Trigonal Na2Al2SSe3 from first principles

This crystal was modelled from In2Ga2SSe3 (P3m1; itself made from InSe by substitution) by replacing In by Tl, then replacing Ga by Al, then replacing Tl by Na.

GPAW relaxed the cell in PBE+D3(BJ), with GPAW's PBE PAW data sets, plane waves to 550 eV, Gaussian smearing of 0.02 eV, D3(BJ) dispersion. That geometry also served for the hybrid HSE06 (VASP) and SCAN (VASP). A copy was also relaxed with the machine-learned potential PET-OMAD-S+D3(BJ).

Computing times, on virtual CPUs of a shared server
Method | k-points | One run
PBE+D3(BJ) (GPAW) | 9×9×2 | 2 min on 2 CPUs
SCAN (VASP) | 9×9×2 | not given
HSE06 (VASP) | 5×5×1 | not given
PET-OMAD-S+D3(BJ) | n/a | under 1 s on 1 CPU
One run is the wall time to compute the 8-atom cell from scratch, at fixed geometry with those k-points, plus any analysis of its bands, orbitals and charges, which differs between methods.

An atom moved by 1.2 Å as the cell relaxed, so its bonds may not be those that it was built with. A machine-learned potential finds that this structure, once disturbed, distorts and gains at least 20 meV per atom. The formation energy's elemental references include the S8 molecule.

Method | Band gap (eV) | Formation energy (eV/atom) | Volume per atom (Å³)
PBE+D3(BJ) | 0.00 | −0.872 | 24.33
HSE06 | 0.70 | n/a | n/a
PET-OMAD-S+D3(BJ) | n/a | −0.831 | 23.40
SCAN | 0.27 | n/a | n/a

It has no band gap in PBE+D3(BJ).

At 0 K, PET-OMAD-S+D3(BJ) finds it unstable, with imaginary vibration at the zone centre (down to 64i cm⁻¹).

The crystal is trigonal, P3m1 (No. 156), with a = 3.949 Å, c = 14.418 Å. Its sites are S 1b (1/3, 2/3, 0.9290); Al 1a (0, 0, 0.5829), 1b (1/3, 2/3, 0.0747); Se 1a (0, 0, 0.4288), 1b (1/3, 2/3, 0.6621), 1a (0, 0, 0.1539); Na 1b (1/3, 2/3, 0.3281), 1a (0, 0, 0.8404).